Relaxed structures: ZnTe

In ZnTe, one Zn atom in 16 was replaced by P, Mn or Sn. All runs used one cell of 32 atoms, in which the atoms and the lattice relaxed.

P substituting for Zn in ZnTe (F-43m), 1 in 16, spin-polarized, relaxed in r2SCAN:
{"group": "I-43m", "cell": {"a": 12.281}, "sites": [["P", "2a", 0, 0, 0], ["Te", "8c", 0.1314, 0.1314, 0.8686], ["Te", "24g", 0.1241, 0.1241, 0.3746], ["Zn", "6b", 0, 0, 0.5], ["Zn", "24g", 0.0003, 0.2521, 0.2521]]}

P substituting for Zn in ZnTe (F-43m), 1 in 16, spin-polarized, relaxed in PBEsol:
{"group": "I-43m", "cell": {"a": 12.186}, "sites": [["P", "2a", 0, 0, 0], ["Te", "8c", 0.1306, 0.1306, 0.8694], ["Te", "24g", 0.1244, 0.1244, 0.3748], ["Zn", "6b", 0, 0, 0.5], ["Zn", "24g", 0.0008, 0.252, 0.252]]}

P substituting for Zn in ZnTe (F-43m), 1 in 16, spin-polarized, relaxed in r2SCAN+rVV10:
{"group": "I-43m", "cell": {"a": 12.213}, "sites": [["P", "2a", 0, 0, 0], ["Te", "8c", 0.1315, 0.1315, 0.8685], ["Te", "24g", 0.1241, 0.1241, 0.3746], ["Zn", "6b", 0, 0, 0.5], ["Zn", "24g", 0.0004, 0.2521, 0.2521]]}

P substituting for Zn in ZnTe (F-43m), 1 in 16, spin-polarized, relaxed in HSE06:
{"group": "I-43m", "cell": {"a": 12.337}, "sites": [["P", "2a", 0, 0, 0], ["Te", "8c", 0.1302, 0.1302, 0.8698], ["Te", "24g", 0.1243, 0.1243, 0.3746], ["Zn", "6b", 0, 0, 0.5], ["Zn", "24g", 0.0004, 0.2518, 0.2518]]}

Mn substituting for Zn in ZnTe (F-43m), 1 in 16, spin-polarized, relaxed in r2SCAN:
{"group": "I-43m", "cell": {"a": 12.255}, "sites": [["Mn", "2a", 0, 0, 0], ["Te", "8c", 0.1279, 0.1279, 0.8721], ["Te", "24g", 0.1244, 0.1244, 0.3747], ["Zn", "6b", 0, 0, 0.5], ["Zn", "24g", 0.0002, 0.2512, 0.7488]]}

Mn substituting for Zn in ZnTe (F-43m), 1 in 16, spin-polarized, relaxed in PBEsol:
{"group": "I-43m", "cell": {"a": 12.149}, "sites": [["Mn", "2a", 0, 0, 0], ["Te", "8c", 0.1265, 0.1265, 0.8735], ["Te", "24g", 0.1246, 0.1246, 0.3747], ["Zn", "6b", 0, 0, 0.5], ["Zn", "24g", 0.0003, 0.2508, 0.7492]]}

Mn substituting for Zn in ZnTe (F-43m), 1 in 16, spin-polarized, relaxed in r2SCAN+rVV10:
{"group": "I-43m", "cell": {"a": 12.188}, "sites": [["Mn", "2a", 0, 0, 0], ["Te", "8c", 0.1279, 0.1279, 0.8721], ["Te", "24g", 0.1244, 0.1244, 0.3747], ["Zn", "6b", 0, 0, 0.5], ["Zn", "24g", 0.0002, 0.2512, 0.7488]]}

Mn substituting for Zn in ZnTe (F-43m), 1 in 16, spin-polarized, relaxed in HSE06:
{"group": "I-43m", "cell": {"a": 12.322}, "sites": [["Mn", "2a", 0, 0, 0], ["Te", "8c", 0.1284, 0.1284, 0.8716], ["Te", "24g", 0.1244, 0.1244, 0.3747], ["Zn", "6b", 0, 0, 0.5], ["Zn", "24g", 0.0002, 0.2513, 0.7487]]}

Sn substituting for Zn in ZnTe (F-43m), 1 in 16, relaxed in r2SCAN:
{"group": "I-43m", "cell": {"a": 12.358}, "sites": [["Sn", "2a", 0, 0, 0], ["Te", "8c", 0.1413, 0.1413, 0.8587], ["Te", "24g", 0.1226, 0.1226, 0.3743], ["Zn", "6b", 0, 0, 0.5], ["Zn", "24g", 0.0003, 0.2547, 0.2547]]}

Sn substituting for Zn in ZnTe (F-43m), 1 in 16, relaxed in PBEsol:
{"group": "I-43m", "cell": {"a": 12.258}, "sites": [["Sn", "2a", 0, 0, 0], ["Te", "8c", 0.1414, 0.1414, 0.8586], ["Te", "24g", 0.1228, 0.1228, 0.3745], ["Zn", "6b", 0, 0, 0.5], ["Zn", "24g", 0.0009, 0.2546, 0.2546]]}

Sn substituting for Zn in ZnTe (F-43m), 1 in 16, relaxed in r2SCAN+rVV10:
{"group": "I-43m", "cell": {"a": 12.289}, "sites": [["Sn", "2a", 0, 0, 0], ["Te", "8c", 0.1415, 0.1415, 0.8585], ["Te", "24g", 0.1226, 0.1226, 0.3744], ["Zn", "6b", 0, 0, 0.5], ["Zn", "24g", 0.0006, 0.2547, 0.2547]]}

Sn substituting for Zn in ZnTe (F-43m), 1 in 16, relaxed in HSE06:
{"group": "I-43m", "cell": {"a": 12.419}, "sites": [["Sn", "2a", 0, 0, 0], ["Te", "8c", 0.1408, 0.1408, 0.8592], ["Te", "24g", 0.1227, 0.1227, 0.3743], ["Zn", "6b", 0, 0, 0.5], ["Zn", "24g", 0.0002, 0.2546, 0.2546]]}
